Relaxed structures: K2SnH6

In K2SnH6, every K atom was replaced by Rb, Ag or Cs. Each began in the structure of K2SnH6, and the atoms and the lattice relaxed within its symmetry.

K2SnH6 (P-3m1), relaxed in LDA (GPAW):
{"group": "P-3m1", "cell": {"a": 5.508, "c": 4.374}, "sites": [["H", "6i", 0.1627, 0.3254, 0.2373], ["K", "2d", "1/3", "2/3", 0.7292], ["Sn", "1a", 0, 0, 0]]}

K2SnH6 (P-3m1), relaxed in r2SCAN+SOC (our DFT code):
{"group": "P-3m1", "cell": {"a": 5.692, "c": 4.592}, "sites": [["H", "6i", 0.1574, 0.3148, 0.227], ["K", "2d", "1/3", "2/3", 0.7238], ["Sn", "1a", 0, 0, 0]]}

K2SnH6 (P-3m1), relaxed in OFR2 (VASP):
{"group": "P-3m1", "cell": {"a": 5.632, "c": 4.521}, "sites": [["H", "6i", 0.1593, 0.3186, 0.2307], ["K", "2d", "1/3", "2/3", 0.7265], ["Sn", "1a", 0, 0, 0]]}

K2SnH6 (P-3m1), relaxed in r2SCANh (VASP):
{"group": "P-3m1", "cell": {"a": 5.681, "c": 4.578}, "sites": [["H", "6i", 0.1573, 0.3147, 0.2272], ["K", "2d", "1/3", "2/3", 0.7231], ["Sn", "1a", 0, 0, 0]]}

K2SnH6 (P-3m1), relaxed in HSE06 (our DFT code):
{"group": "P-3m1", "cell": {"a": 5.722, "c": 4.644}, "sites": [["H", "6i", 0.1565, 0.313, 0.2248], ["K", "2d", "1/3", "2/3", 0.725], ["Sn", "1a", 0, 0, 0]]}

Rb2SnH6 (P-3m1), relaxed in PBEsol (VASP):
{"group": "P-3m1", "cell": {"a": 5.832, "c": 4.665}, "sites": [["H", "6i", 0.1544, 0.3089, 0.2248], ["Rb", "2d", "1/3", "2/3", 0.7254], ["Sn", "1a", 0, 0, 0]]}

Rb2SnH6 (P-3m1), relaxed in r2SCAN+SOC (our DFT code):
{"group": "P-3m1", "cell": {"a": 5.904, "c": 4.777}, "sites": [["H", "6i", 0.1518, 0.3036, 0.2188], ["Rb", "2d", "1/3", "2/3", 0.7209], ["Sn", "1a", 0, 0, 0]]}

Rb2SnH6 (P-3m1), relaxed in OFR2 (VASP):
{"group": "P-3m1", "cell": {"a": 5.84, "c": 4.704}, "sites": [["H", "6i", 0.1537, 0.3075, 0.2223], ["Rb", "2d", "1/3", "2/3", 0.7239], ["Sn", "1a", 0, 0, 0]]}

Rb2SnH6 (P-3m1), relaxed in HSE06 (our DFT code):
{"group": "P-3m1", "cell": {"a": 5.927, "c": 4.843}, "sites": [["H", "6i", 0.1511, 0.3023, 0.2162], ["Rb", "2d", "1/3", "2/3", 0.7241], ["Sn", "1a", 0, 0, 0]]}

Ag2SnH6 (P-3m1), unstable to distortion according to a learned potential, relaxed in PBEsol (VASP):
{"group": "P-3m1", "cell": {"a": 5.605, "c": 4.278}, "sites": [["Ag", "2d", "1/3", "2/3", 0.3355], ["H", "6i", 0.1546, 0.3091, 0.2691], ["Sn", "1a", 0, 0, 0]]}

Ag2SnH6 (P-3m1), unstable to distortion according to a learned potential, relaxed in r2SCAN+SOC (our DFT code):
{"group": "P-3m1", "cell": {"a": 5.652, "c": 4.42}, "sites": [["Ag", "2d", "1/3", "2/3", 0.3143], ["H", "6i", 0.1535, 0.307, 0.2554], ["Sn", "1a", 0, 0, 0]]}

Ag2SnH6 (P-3m1), unstable to distortion according to a learned potential, relaxed in OFR2 (VASP):
{"group": "P-3m1", "cell": {"a": 5.63, "c": 4.3}, "sites": [["Ag", "2d", "1/3", "2/3", 0.3091], ["H", "6i", 0.1533, 0.3065, 0.2657], ["Sn", "1a", 0, 0, 0]]}

Ag2SnH6 (P-3m1), unstable to distortion according to a learned potential, relaxed in HSE06 (our DFT code) (doubtful: it relaxed to a cell whose proportions differ from the given one's by over 8%):
{"group": "P-3m1", "cell": {"a": 5.695, "c": 4.896}, "sites": [["Ag", "2d", "1/3", "2/3", 0.2431], ["H", "6i", 0.1507, 0.3015, 0.2342], ["Sn", "1a", 0, 0, 0]]}

Cs2SnH6 (P-3m1), relaxed in PBEsol (VASP):
{"group": "P-3m1", "cell": {"a": 6.059, "c": 4.844}, "sites": [["Cs", "2d", "1/3", "2/3", 0.7218], ["H", "6i", 0.1487, 0.2974, 0.216], ["Sn", "1a", 0, 0, 0]]}

Cs2SnH6 (P-3m1), relaxed in LDA (GPAW):
{"group": "P-3m1", "cell": {"a": 5.961, "c": 4.702}, "sites": [["Cs", "2d", "1/3", "2/3", 0.7194], ["H", "6i", 0.1503, 0.3007, 0.2207], ["Sn", "1a", 0, 0, 0]]}

Cs2SnH6 (P-3m1), relaxed in r2SCAN+SOC (our DFT code):
{"group": "P-3m1", "cell": {"a": 6.162, "c": 4.997}, "sites": [["Cs", "2d", "1/3", "2/3", 0.7188], ["H", "6i", 0.1455, 0.291, 0.2091], ["Sn", "1a", 0, 0, 0]]}

Cs2SnH6 (P-3m1), relaxed in OFR2 (VASP):
{"group": "P-3m1", "cell": {"a": 6.078, "c": 4.904}, "sites": [["Cs", "2d", "1/3", "2/3", 0.7205], ["H", "6i", 0.1477, 0.2954, 0.2132], ["Sn", "1a", 0, 0, 0]]}

Cs2SnH6 (P-3m1), relaxed in r2SCANh (VASP):
{"group": "P-3m1", "cell": {"a": 6.155, "c": 4.978}, "sites": [["Cs", "2d", "1/3", "2/3", 0.7181], ["H", "6i", 0.1454, 0.2907, 0.2095], ["Sn", "1a", 0, 0, 0]]}

Cs2SnH6 (P-3m1), relaxed in HSE06 (our DFT code):
{"group": "P-3m1", "cell": {"a": 6.17, "c": 5.086}, "sites": [["Cs", "2d", "1/3", "2/3", 0.7243], ["H", "6i", 0.1453, 0.2906, 0.2057], ["Sn", "1a", 0, 0, 0]]}

Rb2SnH6 (P-3m1), held on the lattice of K2SnH6, relaxed in r2SCAN (our DFT code):
{"group": "P-3m1", "cell": {"a": 5.692, "c": 4.593}, "sites": [["H", "6i", 0.1564, 0.3128, 0.2253], ["Rb", "2d", "1/3", "2/3", 0.7148], ["Sn", "1a", 0, 0, 0]]}

Rb2SnH6 (P-3m1), held on the lattice of K2SnH6, relaxed in PBEsol (VASP):
{"group": "P-3m1", "cell": {"a": 5.638, "c": 4.501}, "sites": [["H", "6i", 0.1587, 0.3175, 0.2308], ["Rb", "2d", "1/3", "2/3", 0.7208], ["Sn", "1a", 0, 0, 0]]}

Rb2SnH6 (P-3m1), held on the lattice of K2SnH6, relaxed in r2SCAN+SOC (our DFT code):
{"group": "P-3m1", "cell": {"a": 5.692, "c": 4.592}, "sites": [["H", "6i", 0.1564, 0.3128, 0.2252], ["Rb", "2d", "1/3", "2/3", 0.7148], ["Sn", "1a", 0, 0, 0]]}

Rb2SnH6 (P-3m1), held on the lattice of K2SnH6, relaxed in OFR2 (VASP):
{"group": "P-3m1", "cell": {"a": 5.632, "c": 4.521}, "sites": [["H", "6i", 0.1582, 0.3164, 0.2287], ["Rb", "2d", "1/3", "2/3", 0.7181], ["Sn", "1a", 0, 0, 0]]}

Rb2SnH6 (P-3m1), held on the lattice of K2SnH6, relaxed in HSE06 (our DFT code):
{"group": "P-3m1", "cell": {"a": 5.723, "c": 4.643}, "sites": [["H", "6i", 0.1556, 0.3113, 0.2233], ["Rb", "2d", "1/3", "2/3", 0.7166], ["Sn", "1a", 0, 0, 0]]}
